Relaxed structures: Zr3Mn2Zn

Films of Zr3Mn2Zn with (110) faces were cut to different thicknesses. Each has the bulk's composition, and bare surfaces. The in-plane lattice was held at the bulk's, and all atoms relaxed.

The (110) surface of Zr3Mn2Zn (P4/mmm), 4.5 Å film, spin-polarized, relaxed in PBEsol (Quantum ESPRESSO):
12
Lattice="9.7075 0 0 0 4.4994 0 0 0 15.2511" pbc="T T F"
Zr 0 2.25 6.441
Zr 3.118 2.25 6.408
Zr 6.59 2.25 6.408
Zn 4.854 0 6.637
Mn 1.637 0 6.853
Mn 8.071 0 6.853
Mn 1.637 2.25 8.398
Mn 8.071 2.25 8.398
Zn 4.854 2.25 8.614
Zr 0 0 8.81
Zr 3.118 0 8.843
Zr 6.59 0 8.843

The (110) surface of Zr3Mn2Zn (P4/mmm), 6.8 Å film, spin-polarized, relaxed in PBEsol (Quantum ESPRESSO):
18
Lattice="9.7075 0 0 0 4.4994 0 0 0 17.5022" pbc="T T F"
Zn 4.854 0 6.477
Zr 0 2.25 6.454
Zr 3.054 2.25 6.469
Zr 6.654 2.25 6.469
Mn 1.559 0 6.689
Mn 8.149 0 6.689
Zr 0 0 8.751
Zr 3.16 0 8.751
Zr 6.547 0 8.751
Mn 1.639 2.25 8.751
Zn 4.854 2.25 8.751
Mn 8.069 2.25 8.751
Mn 1.559 0 10.813
Mn 8.149 0 10.813
Zn 4.854 0 11.025
Zr 0 2.25 11.049
Zr 3.054 2.25 11.033
Zr 6.654 2.25 11.033

The (110) surface of Zr3Mn2Zn (P4/mmm), 9.0 Å film, spin-polarized, relaxed in PBEsol (Quantum ESPRESSO):
24
Lattice="9.7075 0 0 0 4.4994 0 0 0 19.7533" pbc="T T F"
Zr 3.028 2.25 6.435
Zr 6.679 2.25 6.435
Zn 4.854 0 6.543
Zr 0 2.25 6.469
Mn 1.556 0 6.713
Mn 8.152 0 6.713
Mn 1.63 2.25 8.642
Zn 4.854 2.25 8.599
Mn 8.077 2.25 8.642
Zr 0 0 8.807
Zr 3.142 0 8.783
Zr 6.565 0 8.783
Zr 0 2.25 10.947
Zr 3.142 2.25 10.971
Zr 6.565 2.25 10.971
Mn 1.63 0 11.111
Mn 8.077 0 11.111
Zn 4.854 0 11.155
Mn 1.556 2.25 13.04
Mn 8.152 2.25 13.04
Zn 4.854 2.25 13.211
Zr 0 0 13.284
Zr 3.028 0 13.318
Zr 6.679 0 13.318
